Crystal record: NbMo2VSi4 (Pmm2)

This crystal was derived from TiMo2VSi4 (Pmm2; itself made from TiSi by substitution) by replacing Ti by Nb.

r2SCAN: meta-GGA DFT (our DFT code), gave the structure
HSE06: hybrid DFT (our DFT code), at the r2SCAN geometry
PBEsol: plane-wave DFT (our DFT code), relaxed for itself
HSEsol+SOC: hybrid DFT (our DFT code), at the r2SCAN geometry

Computing times, on virtual CPUs of a shared Intel Xeon server
Method | k-points | One run
r2SCAN (our DFT code) | 12×5×8 | 2.7 min on 1 CPU
r2SCAN (GPAW) | 12×5×8 | not given
PBEsol (our DFT code) | 12×5×8 | 87 s on 1 CPU
r2SCAN+D3(BJ)+SOC (our DFT code) | 12×5×8 | 3.8 min on 2 CPUs
HSE06 (our DFT code) | 10×4×7 | 2.7 min on 4 CPUs
HSEsol+SOC (our DFT code) | 10×4×7 | 7.2 min on 12 CPUs
One run is the wall time to compute the 8-atom cell from scratch, at fixed geometry with those k-points, plus any analysis of its bands, orbitals and charges, which differs between methods.

HSE06 tends to make a metal's bands too wide and its moments too large, so a GGA is often nearer to measurement. HSEsol+SOC tends to make a metal's bands too wide and its moments too large, so a GGA is often nearer to measurement. HSEsol is HSE06's screened hybrid on PBEsol in place of PBE. The density of states is a broadened average over interpolated bands, and can be 20% or more from the value at the Fermi level itself.

Property | Method and value
Formation energy (eV/atom) | r2SCAN gives −0.235, PBEsol gives −0.336
Volume per atom (Å³) | r2SCAN gives 14.68, PBEsol gives 14.39
Bulk modulus (GPa) | PBEsol gives 191
Density of states at E_F (states/eV per atom) | r2SCAN gives 0.52, HSE06 gives 0.40, PBEsol gives 0.61, HSEsol+SOC gives 0.40
Highest phonon at Γ (cm⁻¹) | PBEsol gives 437

It has no band gap in r2SCAN, and the states at the Fermi level are mainly Mo d and V d. It has none in HSE06 or HSEsol+SOC either. The machine-learned potential PET-MAD-S 1.6 has no result, as it relaxes the crystal to another structure.

At 0 K, PBEsol finds an imaginary vibration in a supercell of 192 atoms, which may only come from too few k-points.

The crystal is orthorhombic (Pmm2). Its primitive cell in fractional coordinates:
a, b, c = 3.167, 7.439, 4.984 Å; α, β, γ = 90°, 90°, 90°
Si 0 0.754 0.6261
Si 0 0.246 0.6261
Si 0.5 0.2386 0.121
Si 0.5 0.7614 0.121
Nb 0 0.5 0.9808
V 0 0 0.9762
Mo 0.5 0.5 0.4768
Mo 0.5 0 0.478